Relaxed structures: Ti3V2Hf3

Hydrostatic pressure was applied to Ti3V2Hf3. The atoms and the lattice relaxed at each pressure.

Ti3V2Hf3 (Immm), at 4 GPa, relaxed in r2SCAN (VASP):
{"group": "Immm", "cell": {"a": 3.295, "b": 4.558, "c": 18.543}, "sites": [["Hf", "2c", 0, 0, 0.5], ["Hf", "4j", 0, 0.5, 0.3694], ["Ti", "2a", 0, 0, 0], ["Ti", "4j", 0, 0.5, 0.1439], ["V", "4i", 0, 0, 0.2482]]}

Ti3V2Hf3 (Immm), at 4 GPa, relaxed in PBEsol (VASP):
{"group": "Immm", "cell": {"a": 3.216, "b": 4.542, "c": 18.398}, "sites": [["Hf", "2c", 0, 0, 0.5], ["Hf", "4j", 0, 0.5, 0.3691], ["Ti", "2a", 0, 0, 0], ["Ti", "4j", 0, 0.5, 0.1431], ["V", "4i", 0, 0, 0.2489]]}

Ti3V2Hf3 (Immm), at 8 GPa, relaxed in r2SCAN (VASP):
{"group": "Immm", "cell": {"a": 3.254, "b": 4.516, "c": 18.408}, "sites": [["Hf", "2c", 0, 0, 0.5], ["Hf", "4j", 0, 0.5, 0.3696], ["Ti", "2a", 0, 0, 0], ["Ti", "4j", 0, 0.5, 0.1433], ["V", "4i", 0, 0, 0.2483]]}

Ti3V2Hf3 (Immm), at 8 GPa, relaxed in PBEsol (VASP):
{"group": "Immm", "cell": {"a": 3.184, "b": 4.497, "c": 18.237}, "sites": [["Hf", "2c", 0, 0, 0.5], ["Hf", "4j", 0, 0.5, 0.3693], ["Ti", "2a", 0, 0, 0], ["Ti", "4j", 0, 0.5, 0.1424], ["V", "4i", 0, 0, 0.2491]]}

Ti3V2Hf3 (Immm), at 12 GPa, relaxed in r2SCAN (VASP):
{"group": "Immm", "cell": {"a": 3.218, "b": 4.478, "c": 18.279}, "sites": [["Hf", "2c", 0, 0, 0.5], ["Hf", "4j", 0, 0.5, 0.3698], ["Ti", "2a", 0, 0, 0], ["Ti", "4j", 0, 0.5, 0.1428], ["V", "4i", 0, 0, 0.2483]]}

Ti3V2Hf3 (Immm), at 12 GPa, relaxed in PBEsol (VASP):
{"group": "Immm", "cell": {"a": 3.156, "b": 4.458, "c": 18.086}, "sites": [["Hf", "2c", 0, 0, 0.5], ["Hf", "4j", 0, 0.5, 0.3694], ["Ti", "2a", 0, 0, 0], ["Ti", "4j", 0, 0.5, 0.1417], ["V", "4i", 0, 0, 0.2492]]}
